Computed properties of Ba2Ti3MnAs4O2 (Fmmm)

Ba2Ti3MnAs4O2 was built from BaTi2As2O (P4/mmm) by replacing 25% of the Ti by Mn in an ordered pattern.

The DFT code relaxed the cell in PBEsol, with the DFT code's soft PAW datasets, plane waves to 420 eV, Gaussian smearing of 0.1 eV. A copy was also relaxed with the machine-learned potential PET-OMat-S.

Computing times, on virtual CPUs of a shared AMD EPYC server
Method | k-points | One run
PBEsol | 6×6×6 | 2.1 min on 1 CPU
r2SCAN | 6×6×6 | 69 s on 2 CPUs
PET-OMat-S | n/a | under 1 s on 1 CPU
PBEsol+DMFT (w2dynamics) | 6×6×6 | not given
One run is the wall time to compute the 12-atom cell from scratch, at fixed geometry with those k-points, plus any analysis of its bands, orbitals and charges, which differs between methods. DMFT's k-points and times are for primitive cells, which can have fewer atoms, and one run covers its bands and all the iterations of its loop.

The formation energy's elemental references include antiferromagnetic fcc Mn. Bulk Ba2Ti3MnAs4O2 was computed with parallel spins. At its relaxed geometry under PBEsol, the lower of two antiparallel starts ends within 15 meV per magnetic atom, so the true order is left open.

The crystal is orthorhombic (Fmmm). Its primitive cell in extended XYZ format, in Å:
12
Lattice="-3.9837 3.9926 0 -3.9837 -3.9926 0 3.9837 0 7.1293" pbc="T T T"
O 0 0.017 3.565
O -3.984 -0.017 3.565
Mn 0 1.996 3.565
Ti 0 -1.996 3.565
Ti 1.992 0 3.565
Ti -1.992 0 3.565
As -2.004 -1.996 1.825
As -1.98 1.996 1.825
As -2.004 -1.996 5.304
As -1.98 1.996 5.304
Ba 0 0 0
Ba -3.984 0 0

Formation energy (eV/atom): PBEsol gives −1.493
Spin moment per atom (μB): PBEsol gives 0.26
Volume per atom (Å³): PBEsol gives 18.90, PET-OMat-S gives 20.42
Bulk modulus (GPa): PBEsol gives 78, PET-OMat-S gives 61

It has no band gap in PBEsol, and the states at the Fermi level are mainly Ti d and Mn d. The hybrid HSE06 in a DFT program has no result, as its electronic state failed the program's own checks. The hybrid HISS in a DFT program has no result, as its electronic state failed the program's own checks. Dynamical mean-field theory (PBEsol+DMFT in w2dynamics; U = 6.8 eV and J = 0.76 eV on Mn d; U = 4.6 eV and J = 0.57 eV on Ti d; a static U of 2 eV on As p and 8 eV on O p) describes the paramagnet at 600 K. Such results depend on U and J, and some true Mott insulators stay metals. The paramagnet is a bad metal, in which d electrons of Mn scatter too strongly to form quasiparticles, so it has no mass enhancement. It has unscreened d moments of up to 3.6 μB.

At 0 K, PBEsol finds no imaginary vibration at the zone centre, though PET-OMat-S finds a vibration that is very soft or unstable. Its PBEsol energy of mixing from BaTi2As2O and BaMn2As2O in the P4/mmm structure is −12 meV/atom.